Relaxed structures: PtNi5Al6

One point defect at a time was put into PtNi5Al6: Pt-on-Al antisite (next to 6 Al, 6 Ni and 2 Pt); Pt-on-Al antisite (next to 6 Al and 8 Ni); Ni vacancy (site 3 of 3). The perfect cell has 24 atoms. Its lattice was held, and the atoms relaxed.

A neutral Pt-on-Al antisite (next to 6 Al, 6 Ni and 2 Pt) in PtNi5Al6 (Pmmm), 24-atom cell, relaxed in r2SCAN (doubtful: the result may have an error that comes from the set-up or the analysis):
24
Lattice="5.8364 0 0 2.9182 -5.7764 0 -2.9182 0 -8.69" pbc="T T T"
Al 1.459 -4.338 -8.592
Ni 0.143 -0.076 -7.424
Ni 2.775 -0.076 -7.424
Ni -0.084 -2.823 -7.238
Ni 3.002 -2.823 -7.238
Pt 1.459 -4.516 -5.958
Al 4.377 -4.429 -5.866
Al 1.459 -1.41 -5.861
Al 4.377 -1.247 -5.873
Pt 2.944 -2.835 -4.338
Pt 5.81 -2.835 -4.338
Ni 2.995 -5.769 -4.215
Ni 5.76 -5.769 -4.215
Al 1.459 -4.376 -2.867
Al 4.377 -4.368 -2.781
Al 1.459 -1.398 -2.789
Al 4.377 -1.382 -2.814
Ni 2.914 -5.76 -1.403
Ni 5.84 -5.76 -1.403
Ni 2.923 -2.915 -1.431
Ni 5.832 -2.915 -1.431
Al 7.295 -4.29 -0.027
Al 1.459 -1.451 -0.017
Al 4.377 -1.528 -0.047

A neutral Pt-on-Al antisite (next to 6 Al, 6 Ni and 2 Pt) in PtNi5Al6 (Pmmm), 24-atom cell, relaxed in PBEsol (doubtful: the result may have an error that comes from the set-up or the analysis):
24
Lattice="5.8264 0 0 2.9132 -5.7694 0 -2.9132 0 -8.6943" pbc="T T T"
Al 1.457 -4.331 -8.588
Ni 0.144 -0.076 -7.43
Ni 2.77 -0.076 -7.43
Ni -0.088 -2.819 -7.234
Ni 3.001 -2.819 -7.234
Pt 1.457 -4.506 -5.959
Al 4.37 -4.426 -5.869
Al 1.457 -1.414 -5.866
Al 4.37 -1.238 -5.872
Pt 2.94 -2.834 -4.343
Pt 5.8 -2.834 -4.343
Ni 2.991 -5.762 -4.219
Ni 5.749 -5.762 -4.219
Al 1.457 -4.373 -2.874
Al 4.37 -4.363 -2.782
Al 1.457 -1.398 -2.79
Al 4.37 -1.38 -2.816
Ni 2.909 -5.751 -1.401
Ni 5.83 -5.751 -1.401
Ni 2.918 -2.914 -1.437
Ni 5.821 -2.914 -1.437
Al 7.283 -4.281 -0.028
Al 4.37 -1.531 -0.048
Al 1.457 -1.45 -0.018

A neutral Pt-on-Al antisite (next to 6 Al and 8 Ni) in PtNi5Al6 (Pmmm), 24-atom cell, relaxed in r2SCAN (doubtful: the result may have an error that comes from the set-up or the analysis):
{"group": "Fmm2", "cell": {"a": 5.836, "b": 17.38, "c": 11.553}, "sites": [["Al", "4a", 0, 0, 0.12], ["Al", "4a", 0, 0, 0.3908], ["Al", "4a", 0, 0, 0.8698], ["Al", "8c", 0, 0.1553, 0.6296], ["Al", "8c", 0, 0.1634, 0.1318], ["Al", "8c", 0, 0.1638, 0.3711], ["Al", "8c", 0, 0.1639, 0.8659], ["Ni", "8b", 0.25, 0.25, 0.2479], ["Ni", "16e", 0.2318, 0.0874, 0.995], ["Ni", "16e", 0.2333, 0.08, 0.2553], ["Pt", "4a", 0, 0, 0.6205], ["Pt", "8b", 0.25, 0.25, 0.0025]]}

A neutral Pt-on-Al antisite (next to 6 Al and 8 Ni) in PtNi5Al6 (Pmmm), 24-atom cell, relaxed in PBEsol (doubtful: the result may have an error that comes from the set-up or the analysis):
{"group": "Fmm2", "cell": {"a": 5.826, "b": 17.389, "c": 11.539}, "sites": [["Al", "4a", 0, 0, 0.1194], ["Al", "4a", 0, 0, 0.3921], ["Al", "4a", 0, 0, 0.8698], ["Al", "8c", 0, 0.1547, 0.6296], ["Al", "8c", 0, 0.1634, 0.1321], ["Al", "8c", 0, 0.1639, 0.3711], ["Al", "8c", 0, 0.1641, 0.8654], ["Ni", "8b", 0.25, 0.25, 0.2477], ["Ni", "16e", 0.2313, 0.0879, 0.995], ["Ni", "16e", 0.2327, 0.0794, 0.2554], ["Pt", "4a", 0, 0, 0.62], ["Pt", "8b", 0.25, 0.25, 0.0026]]}

A neutral Ni vacancy (site 3 of 3) in PtNi5Al6 (Pmmm), 24-atom cell, relaxed in r2SCAN:
{"group": "Fmm2", "cell": {"a": 5.836, "b": 11.553, "c": 17.38}, "sites": [["Al", "16e", 0.2429, 0.1211, 0.7513], ["Al", "16e", 0.2434, 0.128, 0.9108], ["Al", "16e", 0.2494, 0.1327, 0.0878], ["Ni", "4a", 0, 0, 0.1675], ["Ni", "4a", 0, 0, 0.3328], ["Ni", "4a", 0, 0, 0.6638], ["Ni", "8c", 0, 0.2434, 0.3302], ["Ni", "8c", 0, 0.2495, 0.4966], ["Ni", "8c", 0, 0.2496, 0.6729], ["Pt", "4a", 0, 0, 0.002], ["Pt", "4a", 0, 0, 0.5006]]}

A neutral Ni vacancy (site 3 of 3) in PtNi5Al6 (Pmmm), 24-atom cell, relaxed in PBEsol:
{"group": "Fmm2", "cell": {"a": 5.826, "b": 11.539, "c": 17.389}, "sites": [["Al", "16e", 0.2425, 0.1207, 0.7515], ["Al", "16e", 0.2429, 0.1277, 0.9107], ["Al", "16e", 0.2495, 0.1329, 0.0878], ["Ni", "4a", 0, 0, 0.1671], ["Ni", "4a", 0, 0, 0.3331], ["Ni", "4a", 0, 0, 0.6635], ["Ni", "8c", 0, 0.2431, 0.3301], ["Ni", "8c", 0, 0.2493, 0.4962], ["Ni", "8c", 0, 0.2499, 0.6734], ["Pt", "4a", 0, 0, 0.0024], ["Pt", "4a", 0, 0, 0.5008]]}
